Relaxed structures: Ag2PbSiO4

Hydrostatic pressure was applied to Ag2PbSiO4. The atoms and the lattice relaxed at each pressure.

Ag2PbSiO4 (I-4), unstable to distortion according to a learned potential, relaxed in HSE06 (VASP):
{"group": "I-4", "cell": {"a": 6.163, "c": 6.146}, "sites": [["Ag", "2a", 0, 0, 0], ["Ag", "2d", 0, 0.5, 0.75], ["O", "8g", 0.1467, 0.3425, 0.0921], ["Pb", "2b", 0, 0, 0.5], ["Si", "2c", 0, 0.5, 0.25]]}

Ag2PbSiO4 (I-4), at 4 GPa, relaxed in HSE06 (VASP):
{"group": "I-4", "cell": {"a": 6.096, "c": 6.023}, "sites": [["Ag", "2a", 0, 0, 0], ["Ag", "2d", 0, 0.5, 0.75], ["O", "8g", 0.1474, 0.3395, 0.0911], ["Pb", "2b", 0, 0, 0.5], ["Si", "2c", 0, 0.5, 0.25]]}

Ag2PbSiO4 (I-4), at 4 GPa, relaxed in PBEsol (GPAW):
{"group": "I-4", "cell": {"a": 6.09, "c": 5.883}, "sites": [["Ag", "2a", 0, 0, 0], ["Ag", "2d", 0, 0.5, 0.75], ["O", "8g", 0.1472, 0.3353, 0.0855], ["Pb", "2b", 0, 0, 0.5], ["Si", "2c", 0, 0.5, 0.25]]}

Ag2PbSiO4 (I-4), at 4 GPa, relaxed in r2SCAN (VASP):
{"group": "I-4", "cell": {"a": 6.1, "c": 5.965}, "sites": [["Ag", "2a", 0, 0, 0], ["Ag", "2d", 0, 0.5, 0.75], ["O", "8g", 0.1461, 0.3378, 0.0898], ["Pb", "2b", 0, 0, 0.5], ["Si", "2c", 0, 0.5, 0.25]]}

Ag2PbSiO4 (I-4), at 8 GPa, relaxed in HSE06 (VASP):
{"group": "I-4", "cell": {"a": 6.041, "c": 5.922}, "sites": [["Ag", "2a", 0, 0, 0], ["Ag", "2d", 0, 0.5, 0.75], ["O", "8g", 0.1483, 0.3372, 0.0906], ["Pb", "2b", 0, 0, 0.5], ["Si", "2c", 0, 0.5, 0.25]]}

Ag2PbSiO4 (I-4), at 8 GPa, relaxed in PBEsol (GPAW):
{"group": "I-4", "cell": {"a": 6.037, "c": 5.794}, "sites": [["Ag", "2a", 0, 0, 0], ["Ag", "2d", 0, 0.5, 0.75], ["O", "8g", 0.1486, 0.3332, 0.0857], ["Pb", "2b", 0, 0, 0.5], ["Si", "2c", 0, 0.5, 0.25]]}

Ag2PbSiO4 (I-4), at 8 GPa, relaxed in r2SCAN (VASP):
{"group": "I-4", "cell": {"a": 6.047, "c": 5.875}, "sites": [["Ag", "2a", 0, 0, 0], ["Ag", "2d", 0, 0.5, 0.75], ["O", "8g", 0.1473, 0.3357, 0.0896], ["Pb", "2b", 0, 0, 0.5], ["Si", "2c", 0, 0.5, 0.25]]}

Ag2PbSiO4 (I-4), at 12 GPa, relaxed in HSE06 (VASP):
{"group": "I-4", "cell": {"a": 5.993, "c": 5.836}, "sites": [["Ag", "2a", 0, 0, 0], ["Ag", "2d", 0, 0.5, 0.75], ["O", "8g", 0.1493, 0.3352, 0.0904], ["Pb", "2b", 0, 0, 0.5], ["Si", "2c", 0, 0.5, 0.25]]}

Ag2PbSiO4 (I-4), at 12 GPa, relaxed in PBEsol (GPAW):
{"group": "I-4", "cell": {"a": 5.991, "c": 5.716}, "sites": [["Ag", "2a", 0, 0, 0], ["Ag", "2d", 0, 0.5, 0.75], ["O", "8g", 0.1502, 0.3313, 0.086], ["Pb", "2b", 0, 0, 0.5], ["Si", "2c", 0, 0.5, 0.25]]}

Ag2PbSiO4 (I-4), at 12 GPa, relaxed in r2SCAN (VASP):
{"group": "I-4", "cell": {"a": 6.001, "c": 5.796}, "sites": [["Ag", "2a", 0, 0, 0], ["Ag", "2d", 0, 0.5, 0.75], ["O", "8g", 0.1484, 0.3338, 0.0896], ["Pb", "2b", 0, 0, 0.5], ["Si", "2c", 0, 0.5, 0.25]]}

Ag2PbSiO4 (I-4), at 16 GPa, relaxed in HSE06 (VASP):
{"group": "I-4", "cell": {"a": 5.952, "c": 5.761}, "sites": [["Ag", "2a", 0, 0, 0], ["Ag", "2d", 0, 0.5, 0.75], ["O", "8g", 0.1503, 0.3334, 0.0905], ["Pb", "2b", 0, 0, 0.5], ["Si", "2c", 0, 0.5, 0.25]]}

Ag2PbSiO4 (I-4), at 16 GPa, relaxed in PBEsol (GPAW):
{"group": "I-4", "cell": {"a": 5.952, "c": 5.646}, "sites": [["Ag", "2a", 0, 0, 0], ["Ag", "2d", 0, 0.5, 0.75], ["O", "8g", 0.1516, 0.3295, 0.0866], ["Pb", "2b", 0, 0, 0.5], ["Si", "2c", 0, 0.5, 0.25]]}

Ag2PbSiO4 (I-4), at 16 GPa, relaxed in r2SCAN (VASP):
{"group": "I-4", "cell": {"a": 5.961, "c": 5.726}, "sites": [["Ag", "2a", 0, 0, 0], ["Ag", "2d", 0, 0.5, 0.75], ["O", "8g", 0.1496, 0.3322, 0.0899], ["Pb", "2b", 0, 0, 0.5], ["Si", "2c", 0, 0.5, 0.25]]}
